Crystal record: YLuH6O6 (P-6)

YLuH6O6 was built from YH3O3 (P63/m) by replacing 50% of the Y by In in an ordered pattern, then replacing In by Lu.

Method
The geometry is from PBEsol (VASP, 520 eV cutoff) under symmetry constraints. Single-point runs followed with the hybrid HSE06 (VASP). Values from the machine-learned potential MACE-MPA-0 and LAK (VASP) follow a separate relaxation.

Computing times, on virtual CPUs of a shared server
Method | k-points | One run
PBEsol (VASP) | 5×5×8 | 1.9 min on 1 CPU
LAK (VASP) | 5×5×8 | 3 min on 2 CPUs
HSE06 (VASP) | 3×3×5 | 7.6 min on 8 CPUs
MACE-MPA-0 | n/a | under 1 s on 1 CPU
One run is the wall time to compute the 14-atom cell from scratch, at fixed geometry with those k-points, plus any analysis of its bands, orbitals and charges, which differs between methods.

Properties
Property | PBEsol | HSE06 | MACE-MPA-0 | LAK
Band gap (eV) | 3.71 | 5.64 | n/a | 4.17
Formation energy (eV/atom) | −2.029 | n/a | −2.106 | −2.146
Volume per atom (Å³) | 8.21 | n/a | 8.55 | 8.57
Harmonic-mean electron mass (m_e) | 0.506 | n/a | n/a | 0.566
Harmonic-mean hole mass (m_e) | 1.00 | n/a | n/a | 1.10
Mean electronic permittivity | 3.48 | n/a | n/a | n/a

In PBEsol the gap is direct; the valence edge is mainly O p; the conduction edge is mainly O s and O p.

Stability
At 0 K, PBEsol finds it unstable against strain.

Structure
The crystal is hexagonal (P-6). Its primitive cell in extended XYZ format, in Å:
14
Lattice="6.2014 0 0 -3.1007 5.3706 0 0 0 3.4509" pbc="T T T"
H 4.945 0.78 0.863
H 1.762 4.668 2.588
H 1.304 0.698 0.863
H -1.823 4.562 2.588
H 0.061 1.511 2.588
H 3.054 3.892 0.863
O 1.597 3.703 2.588
O 4.026 0.441 0.863
O 1.47 1.663 0.863
O -0.905 4.902 2.588
O -0.692 2.136 2.588
O 3.806 3.266 0.863
Lu 0 3.58 0.863
Y 3.101 1.79 2.588